Computed properties of Sb2ClBr5 (Amm2)

Sb2ClBr5 was built from Ru2ClBr5 (Amm2; itself made from RuBr3 by substitution) by replacing Ru by Sb.

How was it computed?
We optimised the atoms and lattice with plane-wave PBE+D3(BJ) in VASP, keeping the symmetry.

Computing times, on virtual CPUs of a shared server
Method | k-points | One run
PBE+D3(BJ) (VASP) | 6×7×7 | 98 s on 4 CPUs
One run is the wall time to compute the 8-atom cell from scratch, at fixed geometry with those k-points, plus any analysis of its bands, orbitals and charges, which differs between methods.

A machine-learned potential finds that this structure, once disturbed, distorts and gains at least 23 meV per atom. The formation energy's elemental references include the Br2 molecule. In PBE+D3(BJ), the valence edge lies off the points of symmetry and was only roughly located, which at times puts the hole mass 10% or more off.

Where are the atoms?
The crystal is orthorhombic (Amm2). Its primitive cell in JSON:
{"lattice_angstrom": [[7.1094, 0.0, 0.0], [0.0, -3.318, 5.7991], [0.0, -3.318, -5.7991]], "species": ["Cl", "Br", "Br", "Br", "Br", "Br", "Sb", "Sb"], "fractional": [[0.0, 0.6896, 0.6896], [0.5, 0.9932, 0.6644], [0.5, 0.3259, 0.3259], [0.0, 0.003, 0.3308], [0.0, 0.3308, 0.003], [0.5, 0.6644, 0.9932], [0.751, 0.9966, 0.9966], [0.249, 0.9966, 0.9966]]}

Sb has 5 Br at 2.82 to 2.84 and 1 Cl at 2.70 Å.

What does the calculation predict?
Property | PBE+D3(BJ)
Band gap (eV) | 2.83
Formation energy (eV/atom) | −0.809
Volume per atom (Å³) | 34.20
Harmonic-mean hole mass (m_e) | 1.37

In PBE+D3(BJ) the gap is nearly direct; the valence edge is mainly Br p; the conduction edge is mainly Sb p and Br p.